Relaxed structures: MgScGa

Films of MgScGa with (110) faces were cut to different thicknesses. Each has the bulk's composition, and bare surfaces. The in-plane lattice was held at the bulk's, and all atoms relaxed.

MgScGa (F-43m), relaxed in r2SCAN (VASP):
{"group": "F-43m", "cell": {"a": 6.444}, "sites": [["Ga", "4d", 0.25, 0.25, 0.75], ["Mg", "4a", 0, 0, 0], ["Sc", "4b", 0, 0, 0.5]]}

MgScGa (F-43m), relaxed in PBEsol (GPAW):
{"group": "F-43m", "cell": {"a": 6.409}, "sites": [["Ga", "4d", 0.25, 0.25, 0.75], ["Mg", "4a", 0, 0, 0], ["Sc", "4b", 0, 0, 0.5]]}

MgScGa (F-43m), relaxed in TM (VASP):
{"group": "F-43m", "cell": {"a": 6.397}, "sites": [["Ga", "4d", 0.25, 0.25, 0.75], ["Mg", "4a", 0, 0, 0], ["Sc", "4b", 0, 0, 0.5]]}

The (110) surface of MgScGa (F-43m), 6.8 Å film, relaxed in r2SCAN (VASP):
9
Lattice="6.4449 0 0 0 4.5573 0 0 0 17.5235" pbc="T T F"
Ga 1.589 0 6.427
Sc 0.121 2.279 6.584
Mg 3.093 2.279 6.593
Mg 0.04 0 8.762
Sc 3.203 0 8.762
Ga 4.876 2.279 8.762
Sc 0.121 2.279 10.939
Mg 3.093 2.279 10.931
Ga 1.589 0 11.097

The (110) surface of MgScGa (F-43m), 6.8 Å film, relaxed in PBEsol (GPAW):
9
Lattice="6.4093 0 0 0 4.532 0 0 0 17.5235" pbc="T T F"
Ga 1.575 0 6.408
Sc 0.129 2.266 6.622
Mg 3.095 2.266 6.594
Mg 0.033 0 8.762
Sc 3.156 0 8.762
Ga 4.838 2.266 8.762
Sc 0.129 2.266 10.902
Mg 3.095 2.266 10.93
Ga 1.575 0 11.115

The (110) surface of MgScGa (F-43m), 6.8 Å film, relaxed in TM (VASP):
9
Lattice="6.3952 0 0 0 4.5221 0 0 0 17.5235" pbc="T T F"
Ga 1.565 0 6.414
Sc 0.117 2.261 6.614
Mg 3.084 2.261 6.607
Mg 0.053 0 8.762
Sc 3.169 0 8.762
Ga 4.831 2.261 8.762
Sc 0.117 2.261 10.909
Mg 3.084 2.261 10.916
Ga 1.565 0 11.109

The (110) surface of MgScGa (F-43m), 9.0 Å film, relaxed in r2SCAN (VASP):
12
Lattice="6.4449 0 0 0 4.5573 0 0 0 19.7853" pbc="T T F"
Ga 1.575 0 6.45
Sc 0.093 2.279 6.557
Mg 3.071 2.279 6.629
Ga 4.866 2.279 8.721
Mg 0.037 0 8.764
Sc 3.248 0 8.759
Sc 0.025 2.279 11.026
Mg 3.259 2.279 11.021
Ga 1.643 0 11.065
Sc 3.316 0 13.228
Mg 6.294 0 13.157
Ga 4.797 2.279 13.335

The (110) surface of MgScGa (F-43m), 9.0 Å film, relaxed in PBEsol (GPAW):
12
Lattice="6.4093 0 0 0 4.532 0 0 0 19.7853" pbc="T T F"
Ga 1.557 0 6.441
Sc 0.092 2.266 6.596
Mg 3.067 2.266 6.638
Ga 4.839 2.266 8.737
Mg 0.037 0 8.776
Sc 3.227 0 8.761
Ga 1.634 0 11.048
Sc 0.022 2.266 11.024
Mg 3.242 2.266 11.009
Mg 6.271 0 13.147
Sc 3.296 0 13.189
Ga 4.761 2.266 13.345
